Crystal record: YLu2NbO7 (Cmcm)

YLu2NbO7 was modelled from La3NbO7 (Cmcm) by replacing 66.7% of the La by Lu in an ordered pattern, then replacing La by Y.

Structure relaxed by r2SCAN in the program VASP. Also run on that structure: the hybrid HSE06 (VASP). Relaxed separately: PBEsol (VASP) and the machine-learned potential MACE-MPA-0.

Computing times, on virtual CPUs of a shared Intel Xeon server
Method | k-points | One run
r2SCAN (VASP) | 4×4×3 | not given
r2SCAN (GPAW) | 4×4×3 | 15 min on 8 CPUs
PBEsol (VASP) | 4×4×3 | not given
r2SCANh (VASP) | 2×2×2 | not given
HSE06 (VASP) | 2×2×2 | not given
MACE-MPA-0 | n/a | under 1 s on 1 CPU
One run is the wall time to compute the 22-atom cell from scratch, at fixed geometry with those k-points, plus any analysis of its bands, orbitals and charges, which differs between methods.

A machine-learned potential finds that this structure, once disturbed, distorts and gains at least 6 meV per atom.

data_YLu2NbO7
_symmetry_space_group_name_H-M 'Cmcm'
_symmetry_Int_Tables_number 63
_cell_length_a 10.403
_cell_length_b 7.259
_cell_length_c 7.399
_cell_angle_alpha 90
_cell_angle_beta 90
_cell_angle_gamma 90
loop_
_atom_site_label
_atom_site_fract_x
_atom_site_fract_y
_atom_site_fract_z
O1 0 0.414 0.25
O2 0.1352 0.0207 0.25
O3 0.3693 0.1933 0.0371
Nb1 0 0.5 0
Y1 0 0 0
Lu1 0.2297 0.2857 0.25

Y has 8 O at 2.33 to 2.62 Å; Lu has 7 O at 2.16 to 2.57 Å; Nb has 6 O at 1.95 to 1.97 Å.

Property | r2SCAN | HSE06 | PBEsol | MACE-MPA-0
Band gap (eV) | 3.14 | 4.29 | 2.71 | n/a
Formation energy (eV/atom) | −3.650 | n/a | −3.410 | −3.485
Volume per atom (Å³) | 12.70 | n/a | 12.48 | 12.98
Harmonic-mean hole mass (m_e) | 2.20 | n/a | 2.40 | n/a

In r2SCAN the gap is indirect; the valence edge is mainly O p; the conduction edge is mainly Nb d. mBJ in the program VASP has no result, as it failed a test of convergence.

At 0 K, MACE-MPA-0 finds it unstable, with imaginary vibration at the zone centre (down to 87i cm⁻¹).